Relaxed structures: AlCl3

A uniaxial stress strained AlCl3 along [010]. Positive strain is tensile. The atoms and the rest of the lattice relaxed, so that the only stress is the imposed one.

AlCl3 (C2/m), relaxed in PBEsol+D3 (SIESTA):
{"group": "C2/m", "cell": {"a": 5.868, "b": 10.156, "c": 5.931, "beta": 108.99}, "sites": [["Al", "4g", 0, 0.1665, 0], ["Cl", "4i", 0.227, 0, 0.2401], ["Cl", "8j", 0.2473, 0.1748, 0.7631]]}

AlCl3 (C2/m), -1% uniaxial strain along [010], relaxed in PBE+D3(BJ) (VASP):
{"group": "C2/m", "cell": {"a": 5.953, "b": 10.17, "c": 6.19, "beta": 108.38}, "sites": [["Al", "4g", 0, 0.1673, 0], ["Cl", "4i", 0.2167, 0, 0.2288], ["Cl", "8j", 0.2478, 0.1772, 0.774]]}

AlCl3 (C2/m), -1% uniaxial strain along [010], relaxed in PBEsol+D3 (SIESTA):
{"group": "C2/m", "cell": {"a": 5.886, "b": 10.054, "c": 5.945, "beta": 109.14}, "sites": [["Al", "4g", 0, 0.1672, 0], ["Cl", "4i", 0.2277, 0, 0.2405], ["Cl", "8j", 0.2464, 0.1739, 0.7632]]}

AlCl3 (C2/m), -0.5% uniaxial strain along [010], relaxed in PBE+D3(BJ) (VASP):
{"group": "C2/m", "cell": {"a": 5.944, "b": 10.222, "c": 6.183, "beta": 108.28}, "sites": [["Al", "4g", 0, 0.1669, 0], ["Cl", "4i", 0.2164, 0, 0.2285], ["Cl", "8j", 0.2481, 0.1777, 0.7739]]}

AlCl3 (C2/m), -0.5% uniaxial strain along [010], relaxed in PBEsol+D3 (SIESTA):
{"group": "C2/m", "cell": {"a": 5.877, "b": 10.105, "c": 5.939, "beta": 109.08}, "sites": [["Al", "4g", 0, 0.1669, 0], ["Cl", "4i", 0.2274, 0, 0.2403], ["Cl", "8j", 0.2468, 0.1744, 0.7631]]}

AlCl3 (C2/m), +0.5% uniaxial strain along [010], relaxed in PBE+D3(BJ) (VASP):
{"group": "C2/m", "cell": {"a": 5.926, "b": 10.324, "c": 6.171, "beta": 108.07}, "sites": [["Al", "4g", 0, 0.1662, 0], ["Cl", "4i", 0.2157, 0, 0.2278], ["Cl", "8j", 0.2487, 0.1787, 0.7737]]}

AlCl3 (C2/m), +0.5% uniaxial strain along [010], relaxed in PBEsol+D3 (SIESTA):
{"group": "C2/m", "cell": {"a": 5.859, "b": 10.206, "c": 5.923, "beta": 108.89}, "sites": [["Al", "4g", 0, 0.1662, 0], ["Cl", "4i", 0.2266, 0, 0.24], ["Cl", "8j", 0.2478, 0.1753, 0.763]]}

AlCl3 (C2/m), +1% uniaxial strain along [010], relaxed in PBE+D3(BJ) (VASP):
{"group": "C2/m", "cell": {"a": 5.918, "b": 10.376, "c": 6.165, "beta": 107.97}, "sites": [["Al", "4g", 0, 0.1659, 0], ["Cl", "4i", 0.2155, 0, 0.2275], ["Cl", "8j", 0.249, 0.1792, 0.7737]]}

AlCl3 (C2/m), +1% uniaxial strain along [010], relaxed in PBEsol+D3 (SIESTA):
{"group": "C2/m", "cell": {"a": 5.851, "b": 10.257, "c": 5.916, "beta": 108.83}, "sites": [["Al", "4g", 0, 0.1658, 0], ["Cl", "4i", 0.2263, 0, 0.2398], ["Cl", "8j", 0.2481, 0.1758, 0.7629]]}

AlCl3 (C2/m), +1% uniaxial strain along [010], other dimensions held, relaxed in PBE+D3(BJ) (VASP):
{"group": "C2/m", "cell": {"a": 5.935, "b": 10.376, "c": 6.177, "beta": 108.18}, "sites": [["Al", "4g", 0, 0.166, 0], ["Cl", "4i", 0.2154, 0, 0.2274], ["Cl", "8j", 0.2481, 0.1793, 0.774]]}

AlCl3 (C2/m), +1% uniaxial strain along [010], other dimensions held, relaxed in PBEsol+D3 (SIESTA):
{"group": "C2/m", "cell": {"a": 5.868, "b": 10.257, "c": 5.931, "beta": 109.02}, "sites": [["Al", "4g", 0, 0.166, 0], ["Cl", "4i", 0.2262, 0, 0.2396], ["Cl", "8j", 0.2472, 0.1759, 0.7634]]}
